Relaxed structures: HfV3Si4

Biaxial strain was applied to HfV3Si4 in the (100) plane. Positive strain is tensile. Indices refer to the conventional cell of the ordered crystal (Pmm2). The atoms and the rest of the lattice relaxed, so that the only stress is the imposed one.

HfV3Si4 (Pmm2), -2% biaxial strain in the (100) plane, relaxed in PBE:
{"group": "Pmm2", "cell": {"a": 3.259, "b": 7.713, "c": 4.552}, "sites": [["Hf", "1c", 0.5, 0, 0.5053], ["Si", "2g", 0, 0.2681, 0.6184], ["Si", "2h", 0.5, 0.2528, 0.0834], ["V", "1a", 0, 0, 0.9943], ["V", "1b", 0, 0.5, 0.0125], ["V", "1d", 0.5, 0.5, 0.4903]]}

HfV3Si4 (Pmm2), -1% biaxial strain in the (100) plane, relaxed in PBE:
{"group": "Pmm2", "cell": {"a": 3.21, "b": 7.792, "c": 4.599}, "sites": [["Hf", "1c", 0.5, 0, 0.5008], ["Si", "2g", 0, 0.2683, 0.6233], ["Si", "2h", 0.5, 0.2524, 0.0894], ["V", "1a", 0, 0, 0.9893], ["V", "1b", 0, 0.5, 0.0062], ["V", "1d", 0.5, 0.5, 0.4844]]}

HfV3Si4 (Pmm2), +1% biaxial strain in the (100) plane, relaxed in PBE:
{"group": "Pmm2", "cell": {"a": 3.102, "b": 7.949, "c": 4.692}, "sites": [["Hf", "1c", 0.5, 0, 0.4899], ["Si", "2g", 0, 0.2679, 0.6319], ["Si", "2h", 0.5, 0.2536, 0.1016], ["V", "1a", 0, 0, 0.9816], ["V", "1b", 0, 0.5, 0.9931], ["V", "1d", 0.5, 0.5, 0.4744]]}

HfV3Si4 (Pmm2), +2% biaxial strain in the (100) plane, relaxed in PBE:
{"group": "Pmm2", "cell": {"a": 3.039, "b": 8.028, "c": 4.738}, "sites": [["Hf", "1c", 0.5, 0, 0.4831], ["Si", "2g", 0, 0.2674, 0.6366], ["Si", "2h", 0.5, 0.255, 0.1072], ["V", "1a", 0, 0, 0.9784], ["V", "1b", 0, 0.5, 0.9871], ["V", "1d", 0.5, 0.5, 0.4698]]}

HfV3Si4 (Pmm2), +2% biaxial strain in the (100) plane, other dimensions held, relaxed in PBE:
{"group": "Pmm2", "cell": {"a": 3.161, "b": 8.028, "c": 4.738}, "sites": [["Hf", "1c", 0.5, 0, 0.49], ["Si", "2g", 0, 0.2682, 0.6332], ["Si", "2h", 0.5, 0.2535, 0.1002], ["V", "1a", 0, 0, 0.981], ["V", "1b", 0, 0.5, 0.9944], ["V", "1d", 0.5, 0.5, 0.4738]]}
